Monoclinic HgZn5Te6 from first principles

HgZn5Te6 was modelled from HgZn5Se6 (Pm; itself made from ZnSe by substitution) by replacing Se by Te.

Method
r2SCAN: meta-GGA DFT (VASP), gave the structure
HSE06@PBE: hybrid DFT (GPAW), at the r2SCAN geometry
PBEsol: plane-wave DFT (VASP), relaxed for itself

Computing times, on virtual CPUs of a shared Intel Xeon server
Method | k-points | One run
r2SCAN (VASP) | 3×5×2 | not given
r2SCAN (GPAW) | 3×5×2 | 9 min on 8 CPUs
PBEsol (VASP) | 3×5×2 | not given
rSCAN (VASP) | 3×5×2 | not given
HSE06@PBE (GPAW) | 2×3×1 | 55 s on 4 CPUs
One run is the wall time to compute the 12-atom cell from scratch, at fixed geometry with those k-points, plus any analysis of its bands, orbitals and charges, which differs between methods.

Spin-orbit coupling is left out of the properties listed below, though the crystal holds Hg and Te.

Structure
data_HgZn5Te6
_symmetry_space_group_name_H-M 'Pm'
_symmetry_Int_Tables_number 6
_cell_length_a 7.574
_cell_length_b 4.38
_cell_length_c 10.72
_cell_angle_alpha 90
_cell_angle_beta 90
_cell_angle_gamma 90
loop_
_atom_site_label
_atom_site_fract_x
_atom_site_fract_y
_atom_site_fract_z
Zn1 0.9994 0 0.9997
Zn2 0.5038 0.5 0.0082
Zn3 0.6693 0 0.334
Zn4 0.8337 0.5 0.6663
Zn5 0.1612 0.5 0.327
Te1 0.1658 0.5 0.0791
Te2 0.6702 0 0.0875
Te3 0.8328 0.5 0.4182
Te4 0.9851 0 0.7532
Te5 0.3314 0 0.4015
Te6 0.5153 0.5 0.7619
Hg1 0.3318 0 0.6634

Properties
Band gap (eV): r2SCAN gives 1.19, HSE06@PBE gives 1.56, PBEsol gives 0.72
Formation energy (eV/atom): r2SCAN gives −0.494, PBEsol gives −0.346
Volume per atom (Å³): r2SCAN gives 29.63, PBEsol gives 28.97
Harmonic-mean electron mass (m_e): r2SCAN gives 0.092, PBEsol gives 0.061

In r2SCAN the gap is direct; the valence edge is mainly Te p; the conduction edge is mainly Te s and Zn s. Local-orbital LDA in the program SIESTA disagrees on the formation energy, giving −0.184 eV/atom.

Stability
At 0 K, the machine-learned potential PET-OMat-S finds no imaginary vibration in a supercell of 24 atoms.